Relaxed structures: TiSi

The outermost plane of Si on both faces of a (100) film of TiSi was replaced by C, Al or V. The film has 12 atoms in its cell. They relaxed, at the in-plane lattice that an earlier step gave it.

A (100) film of TiSi, about 10 Å thick, relaxed in PBEsol (Quantum ESPRESSO):
12
Lattice="3.6212 0 0 0 4.9644 0 0 0 21.7283" pbc="T T F"
Ti 0.905 0.553 6.83
Si 0.905 3.095 7.156
Si 2.716 1.784 7.938
Ti 2.716 4.336 8.767
Ti 0.905 1.84 9.725
Si 0.905 4.252 10.575
Si 2.716 0.713 11.154
Ti 2.716 3.124 12.003
Ti 0.905 0.629 12.961
Si 0.905 3.18 13.791
Si 2.716 1.87 14.572
Ti 2.716 4.411 14.898

A (100) film of TiSi, about 10 Å thick, with C for the outermost Si, relaxed in PBEsol (Quantum ESPRESSO):
12
Lattice="3.6212 0 0 0 4.9644 0 0 0 21.0749" pbc="T T F"
Ti 0.905 0.076 6.647
Si 2.716 1.799 7.357
C 0.905 3.144 7.434
Ti 2.716 4.238 8.507
Ti 0.905 1.816 9.241
Si 0.905 4.211 10.331
Si 2.716 0.753 10.744
Ti 2.716 3.148 11.834
Ti 0.905 0.726 12.568
C 2.716 1.82 13.641
Si 0.905 3.166 13.718
Ti 2.716 4.888 14.428

A (100) film of TiSi, about 10 Å thick, with Al for the outermost Si, relaxed in PBEsol (Quantum ESPRESSO):
12
Lattice="3.6212 0 0 0 4.9644 0 0 0 21.0749" pbc="T T F"
Ti 0.905 0.589 6.388
Al 0.905 3.111 6.668
Si 2.716 1.758 7.597
Ti 2.716 4.336 8.454
Ti 0.905 1.834 9.377
Si 0.905 4.248 10.241
Si 2.716 0.716 10.834
Ti 2.716 3.13 11.698
Ti 0.905 0.629 12.621
Si 0.905 3.207 13.478
Al 2.716 1.853 14.407
Ti 2.716 4.375 14.687

A (100) film of TiSi, about 10 Å thick, with V for the outermost Si, relaxed in PBEsol (Quantum ESPRESSO) (doubtful):
12
Lattice="3.6212 0 0 0 4.9644 0 0 0 21.0749" pbc="T T F"
Ti 0.905 0.249 6.475
V 0.905 3.298 6.58
Si 2.716 1.8 7.509
Ti 2.716 4.273 8.456
Ti 0.905 1.856 9.389
Si 0.905 4.236 10.275
Si 2.716 0.728 10.799
Ti 2.716 3.108 11.686
Ti 0.905 0.692 12.619
Si 0.905 3.164 13.566
V 2.716 1.666 14.495
Ti 2.716 4.715 14.6
